Relaxed structures: TiSi2

In TiSi2, one Ti atom in 12 was replaced by Rh or Lu. All runs used one cell of 36 atoms, in which the atoms and the lattice relaxed.

Rh substituting for Ti in TiSi2 (Fddd), 1 in 12, relaxed in r2SCAN:
{"group": "C222", "cell": {"a": 8.515, "b": 14.25, "c": 8.22}, "sites": [["Rh", "2c", 0, 0.5, 0.5], ["Si", "4i", 0, 0, 0.3414], ["Si", "4j", 0, 0.5, 0.1558], ["Si", "4k", 0.25, 0.25, 0.5853], ["Si", "4k", 0.25, 0.25, 0.9147], ["Si", "8l", 0.001, 0.1667, 0.1612], ["Si", "8l", 0.0022, 0.3306, 0.6671], ["Si", "8l", 0.2474, 0.4168, 0.4076], ["Si", "8l", 0.249, 0.0832, 0.0918], ["Ti", "2a", 0, 0, 0], ["Ti", "4g", 0, 0.3338, 0], ["Ti", "4h", 0, 0.1661, 0.5], ["Ti", "4k", 0.25, 0.25, 0.2545], ["Ti", "8l", 0.2493, 0.0832, 0.7526]]}

Rh substituting for Ti in TiSi2 (Fddd), 1 in 12, relaxed in PBEsol:
{"group": "C222", "cell": {"a": 8.498, "b": 14.203, "c": 8.164}, "sites": [["Rh", "2c", 0, 0.5, 0.5], ["Si", "4i", 0, 0, 0.3398], ["Si", "4j", 0, 0.5, 0.1586], ["Si", "4k", 0.25, 0.25, 0.5844], ["Si", "4k", 0.25, 0.25, 0.9155], ["Si", "8l", 0.0009, 0.1665, 0.1622], ["Si", "8l", 0.002, 0.3304, 0.6678], ["Si", "8l", 0.2478, 0.4166, 0.4087], ["Si", "8l", 0.249, 0.0831, 0.09], ["Ti", "2a", 0, 0, 0], ["Ti", "4g", 0, 0.3338, 0], ["Ti", "4h", 0, 0.1662, 0.5], ["Ti", "4k", 0.25, 0.25, 0.2542], ["Ti", "8l", 0.2494, 0.0832, 0.7523]]}

Rh substituting for Ti in TiSi2 (Fddd), 1 in 12, relaxed in HSE06:
{"group": "C222", "cell": {"a": 8.471, "b": 14.229, "c": 8.219}, "sites": [["Rh", "2c", 0, 0.5, 0.5], ["Si", "4i", 0, 0, 0.3404], ["Si", "4j", 0, 0.5, 0.1558], ["Si", "4k", 0.25, 0.25, 0.5833], ["Si", "4k", 0.25, 0.25, 0.9163], ["Si", "8l", 0.0009, 0.1667, 0.1624], ["Si", "8l", 0.0024, 0.3306, 0.6682], ["Si", "8l", 0.247, 0.4166, 0.4079], ["Si", "8l", 0.2487, 0.0832, 0.0908], ["Ti", "2a", 0, 0, 0], ["Ti", "4g", 0, 0.3338, 0], ["Ti", "4h", 0, 0.1661, 0.5], ["Ti", "4k", 0.25, 0.25, 0.2547], ["Ti", "8l", 0.2493, 0.083, 0.7527]]}

Lu substituting for Ti in TiSi2 (Fddd), 1 in 12, relaxed in r2SCAN:
{"group": "C222", "cell": {"a": 8.596, "b": 14.439, "c": 8.28}, "sites": [["Lu", "2c", 0, 0.5, 0.5], ["Si", "4i", 0, 0, 0.3378], ["Si", "4j", 0, 0.5, 0.1536], ["Si", "4k", 0.25, 0.25, 0.586], ["Si", "4k", 0.25, 0.25, 0.9098], ["Si", "8l", 0.001, 0.1659, 0.8376], ["Si", "8l", 0.0015, 0.3292, 0.6666], ["Si", "8l", 0.2421, 0.0856, 0.4094], ["Si", "8l", 0.2493, 0.4164, 0.0866], ["Ti", "2a", 0, 0, 0], ["Ti", "4g", 0, 0.3325, 0], ["Ti", "4h", 0, 0.1671, 0.5], ["Ti", "4k", 0.25, 0.25, 0.2475], ["Ti", "8l", 0.2499, 0.0834, 0.7502]]}

Lu substituting for Ti in TiSi2 (Fddd), 1 in 12, relaxed in PBEsol:
{"group": "C222", "cell": {"a": 8.568, "b": 14.375, "c": 8.228}, "sites": [["Lu", "2c", 0, 0.5, 0.5], ["Si", "4i", 0, 0, 0.3367], ["Si", "4j", 0, 0.5, 0.1553], ["Si", "4k", 0.25, 0.25, 0.5848], ["Si", "4k", 0.25, 0.25, 0.9112], ["Si", "8l", 0.0008, 0.1659, 0.8364], ["Si", "8l", 0.001, 0.3297, 0.6675], ["Si", "8l", 0.2424, 0.0854, 0.4108], ["Si", "8l", 0.2493, 0.4164, 0.0853], ["Ti", "2a", 0, 0, 0], ["Ti", "4g", 0, 0.3325, 0], ["Ti", "4h", 0, 0.1672, 0.5], ["Ti", "4k", 0.25, 0.25, 0.2476], ["Ti", "8l", 0.2499, 0.0834, 0.7502]]}

Lu substituting for Ti in TiSi2 (Fddd), 1 in 12, relaxed in r2SCAN+SOC:
{"group": "C222", "cell": {"a": 8.592, "b": 14.436, "c": 8.281}, "sites": [["Lu", "2c", 0, 0.5, 0.5], ["Si", "4i", 0, 0, 0.3379], ["Si", "4j", 0, 0.5, 0.1537], ["Si", "4k", 0.25, 0.25, 0.5861], ["Si", "4k", 0.25, 0.25, 0.9098], ["Si", "8l", 0.001, 0.166, 0.8376], ["Si", "8l", 0.0014, 0.3293, 0.6665], ["Si", "8l", 0.2422, 0.0855, 0.4094], ["Si", "8l", 0.2493, 0.4164, 0.0866], ["Ti", "2a", 0, 0, 0], ["Ti", "4g", 0, 0.3325, 0], ["Ti", "4h", 0, 0.1671, 0.5], ["Ti", "4k", 0.25, 0.25, 0.2475], ["Ti", "8l", 0.2499, 0.0834, 0.7502]]}

Lu substituting for Ti in TiSi2 (Fddd), 1 in 12, relaxed in HSE06:
{"group": "C222", "cell": {"a": 8.561, "b": 14.414, "c": 8.279}, "sites": [["Lu", "2c", 0, 0.5, 0.5], ["Si", "4i", 0, 0, 0.3366], ["Si", "4j", 0, 0.5, 0.1544], ["Si", "4k", 0.25, 0.25, 0.5844], ["Si", "4k", 0.25, 0.25, 0.9114], ["Si", "8l", 0.001, 0.1658, 0.8364], ["Si", "8l", 0.0016, 0.3292, 0.6694], ["Si", "8l", 0.2413, 0.0857, 0.4111], ["Si", "8l", 0.2492, 0.4164, 0.0853], ["Ti", "2a", 0, 0, 0], ["Ti", "4g", 0, 0.3325, 0], ["Ti", "4h", 0, 0.1674, 0.5], ["Ti", "4k", 0.25, 0.25, 0.2477], ["Ti", "8l", 0.2499, 0.0834, 0.7504]]}
